Trigonal NbV2O6 from first principles

NbV2O6 was derived from HfZr2O6 (P-3m1; itself made from ZrO2 by substitution) by replacing Hf by Nb, then replacing Zr by V.

How was it computed?
The geometry is from PBE (420 eV cutoff) under symmetry constraints. Values from the machine-learned potential MACE-MPA-0 follow a separate relaxation.

Computing times, on virtual CPUs of a shared Intel Xeon (Granite Rapids) server
Method | k-points | One run
PBE | 9×9×3 | 42 s on 1 CPU
r2SCAN+D3(BJ)-ATM | 9×9×3 | 2.1 min on 1 CPU
MACE-MPA-0 | n/a | under 1 s on 1 CPU
One run is the wall time to compute the 9-atom cell from scratch, at fixed geometry with those k-points, plus any analysis of its bands, orbitals and charges, which differs between methods.

A machine-learned potential finds that this structure, once disturbed, distorts and gains at least 149 meV per atom. The density of states is a broadened average over interpolated bands, and can be 20% or more from the value at the Fermi level itself. PBE often misses the gap of magnetic compounds like this one. Bulk NbV2O6 was computed with parallel spins. At its relaxed geometry under PBE, the lower of two antiparallel starts ends within 15 meV per magnetic atom, so the true order is left open. A review of the runs doubts the density of states, as the average over energy may be far from the value at the Fermi level itself, and can even change the other way.

Where are the atoms?
The crystal is trigonal (P-3m1). Its primitive cell in fractional coordinates:
a, b, c = 3.452, 3.452, 8.366 Å; α, β, γ = 90°, 90°, 120°
O 0 0 0.7525
O 0.3333 0.6667 0.9233
O 0.6667 0.3333 0.0767
O 0 0 0.2475
O 0.3333 0.6667 0.418
O 0.6667 0.3333 0.582
V 0.3333 0.6667 0.6533
V 0.6667 0.3333 0.3467
Nb 0 0 0

What does the calculation predict?
Property | PBE | MACE-MPA-0
Formation energy (eV/atom) | −2.193 | n/a
Spin moment per atom (μB) | 0.33 | n/a
Volume per atom (Å³) | 9.59 | 9.96
Bulk modulus (GPa) | n/a | 222
Density of states at E_F (states/eV per atom) | 0.57 | n/a

It has no band gap in PBE, and the states at the Fermi level are mainly V d.

What is known of its stability?
At 0 K, MACE-MPA-0 finds it unstable, with imaginary vibration in a supercell of 36 atoms (down to 191i cm⁻¹).